Relaxed structures: Ca2Al2O5

In Ca2Al2O5, every Ca atom was replaced by Mg, Zn or Cd. Each began in the structure of Ca2Al2O5, and the atoms and the lattice relaxed within its symmetry.

Ca2Al2O5 (Ima2), relaxed in MS1 (VASP):
{"group": "Ima2", "cell": {"a": 14.469, "b": 5.44, "c": 5.259}, "sites": [["Al", "4a", 0, 0, 0.5088], ["Al", "4b", 0.25, 0.0752, 0.4615], ["Ca", "8c", 0.1077, 0.5243, 0.5018], ["O", "4b", 0.25, 0.139, 0.1274], ["O", "8c", 0.01, 0.2476, 0.2579], ["O", "8c", 0.1416, 0.555, 0.0241]]}

Mg2Al2O5 (Ima2), unstable to distortion according to a learned potential, relaxed in PBEsol (our DFT code):
{"group": "Ima2", "cell": {"a": 13.191, "b": 5.159, "c": 5.138}, "sites": [["Al", "4a", 0, 0, 0.5135], ["Al", "4b", 0.25, 0.0537, 0.4521], ["Mg", "8c", 0.1108, 0.5218, 0.4719], ["O", "4b", 0.25, 0.127, 0.1031], ["O", "8c", 0.0309, 0.2468, 0.2683], ["O", "8c", 0.1416, 0.6087, 0.0581]]}

Mg2Al2O5 (Ima2), unstable to distortion according to a learned potential, relaxed in MS1 (VASP):
{"group": "Ima2", "cell": {"a": 13.178, "b": 5.166, "c": 5.149}, "sites": [["Al", "4a", 0, 0, 0.5151], ["Al", "4b", 0.25, 0.056, 0.4506], ["Mg", "8c", 0.1109, 0.5259, 0.4679], ["O", "4b", 0.25, 0.1263, 0.1022], ["O", "8c", 0.0299, 0.2494, 0.2735], ["O", "8c", 0.1421, 0.6068, 0.0574]]}

Mg2Al2O5 (Ima2), unstable to distortion according to a learned potential, relaxed in r2SCAN+D3(BJ) (our DFT code):
{"group": "Ima2", "cell": {"a": 13.109, "b": 5.133, "c": 5.109}, "sites": [["Al", "4a", 0, 0, 0.5143], ["Al", "4b", 0.25, 0.0544, 0.4514], ["Mg", "8c", 0.1106, 0.5232, 0.471], ["O", "4b", 0.25, 0.1263, 0.1021], ["O", "8c", 0.0306, 0.2472, 0.2697], ["O", "8c", 0.1418, 0.608, 0.0582]]}

Zn2Al2O5 (Ima2), unstable to distortion according to a learned potential, relaxed in PBEsol (our DFT code):
{"group": "Ima2", "cell": {"a": 13.243, "b": 5.046, "c": 5.287}, "sites": [["Al", "4a", 0, 0, 0.4854], ["Al", "4b", 0.25, 0.5351, 0.0489], ["O", "4b", 0.25, 0.6534, 0.3771], ["O", "8c", 0.0404, 0.7493, 0.2333], ["O", "8c", 0.1381, 0.1329, 0.4753], ["Zn", "8c", 0.1136, 0.5058, 0.5029]]}

Zn2Al2O5 (Ima2), unstable to distortion according to a learned potential, relaxed in MS1 (VASP):
{"group": "Ima2", "cell": {"a": 13.295, "b": 5.068, "c": 5.313}, "sites": [["Al", "4a", 0, 0, 0.5146], ["Al", "4b", 0.25, 0.0382, 0.4507], ["O", "4b", 0.25, 0.1553, 0.1248], ["O", "8c", 0.039, 0.249, 0.7673], ["O", "8c", 0.1382, 0.6294, 0.0172], ["Zn", "8c", 0.1122, 0.0033, 0.0032]]}

Zn2Al2O5 (Ima2), unstable to distortion according to a learned potential, relaxed in r2SCAN+D3(BJ) (our DFT code):
{"group": "Ima2", "cell": {"a": 13.192, "b": 5.037, "c": 5.249}, "sites": [["Al", "4a", 0, 0, 0.4855], ["Al", "4b", 0.25, 0.5373, 0.0487], ["O", "4b", 0.25, 0.6515, 0.3781], ["O", "8c", 0.0392, 0.7489, 0.2333], ["O", "8c", 0.1386, 0.1297, 0.473], ["Zn", "8c", 0.1131, 0.5031, 0.5048]]}

Cd2Al2O5 (Ima2), relaxed in PBEsol (our DFT code):
{"group": "Ima2", "cell": {"a": 13.84, "b": 5.398, "c": 5.327}, "sites": [["Al", "4a", 0, 0, 0.5068], ["Al", "4b", 0.25, 0.0634, 0.4639], ["Cd", "8c", 0.1105, 0.5192, 0.4888], ["O", "4b", 0.25, 0.1497, 0.1362], ["O", "8c", 0.0223, 0.2455, 0.2568], ["O", "8c", 0.1404, 0.5835, 0.0336]]}

Cd2Al2O5 (Ima2), relaxed in MS1 (VASP):
{"group": "Ima2", "cell": {"a": 13.927, "b": 5.441, "c": 5.352}, "sites": [["Al", "4a", 0, 0, 0.507], ["Al", "4b", 0.25, 0.0667, 0.4635], ["Cd", "8c", 0.1104, 0.5216, 0.4901], ["O", "4b", 0.25, 0.1512, 0.1377], ["O", "8c", 0.0202, 0.2461, 0.2577], ["O", "8c", 0.1409, 0.5777, 0.0308]]}

Cd2Al2O5 (Ima2), relaxed in r2SCAN+D3(BJ) (our DFT code):
{"group": "Ima2", "cell": {"a": 13.836, "b": 5.389, "c": 5.294}, "sites": [["Al", "4a", 0, 0, 0.507], ["Al", "4b", 0.25, 0.0653, 0.4636], ["Cd", "8c", 0.1102, 0.5206, 0.4904], ["O", "4b", 0.25, 0.149, 0.1355], ["O", "8c", 0.0204, 0.2458, 0.2571], ["O", "8c", 0.1408, 0.5792, 0.0322]]}

Cd2Al2O5 (Ima2), held on the lattice of Ca2Al2O5, relaxed in r2SCAN (our DFT code):
{"group": "Ima2", "cell": {"a": 14.373, "b": 5.404, "c": 5.228}, "sites": [["Al", "4a", 0, 0, 0.5078], ["Al", "4b", 0.25, 0.0645, 0.4639], ["Cd", "8c", 0.1101, 0.5204, 0.4935], ["O", "4b", 0.25, 0.1436, 0.1287], ["O", "8c", 0.0181, 0.2467, 0.2573], ["O", "8c", 0.142, 0.5743, 0.0317]]}

Cd2Al2O5 (Ima2), held on the lattice of Ca2Al2O5, relaxed in PBEsol (our DFT code):
{"group": "Ima2", "cell": {"a": 14.333, "b": 5.402, "c": 5.223}, "sites": [["Al", "4a", 0, 0, 0.4927], ["Al", "4b", 0.25, 0.562, 0.035], ["Cd", "8c", 0.1105, 0.019, 0.0079], ["O", "4b", 0.25, 0.6442, 0.3709], ["O", "8c", 0.0202, 0.7459, 0.2439], ["O", "8c", 0.1416, 0.079, 0.4662]]}

Cd2Al2O5 (Ima2), held on the lattice of Ca2Al2O5, relaxed in MS1 (VASP):
{"group": "Ima2", "cell": {"a": 14.469, "b": 5.44, "c": 5.259}, "sites": [["Al", "4a", 0, 0, 0.5076], ["Al", "4b", 0.25, 0.0654, 0.4643], ["Cd", "8c", 0.1104, 0.5211, 0.4929], ["O", "4b", 0.25, 0.1456, 0.1309], ["O", "8c", 0.0179, 0.2466, 0.2571], ["O", "8c", 0.1423, 0.5732, 0.0314]]}

Cd2Al2O5 (Ima2), held on the lattice of Ca2Al2O5, relaxed in r2SCAN+D3(BJ) (our DFT code):
{"group": "Ima2", "cell": {"a": 14.328, "b": 5.384, "c": 5.207}, "sites": [["Al", "4a", 0, 0, 0.5078], ["Al", "4b", 0.25, 0.0641, 0.464], ["Cd", "8c", 0.1102, 0.52, 0.4937], ["O", "4b", 0.25, 0.1432, 0.1283], ["O", "8c", 0.0182, 0.2465, 0.257], ["O", "8c", 0.1419, 0.5745, 0.032]]}
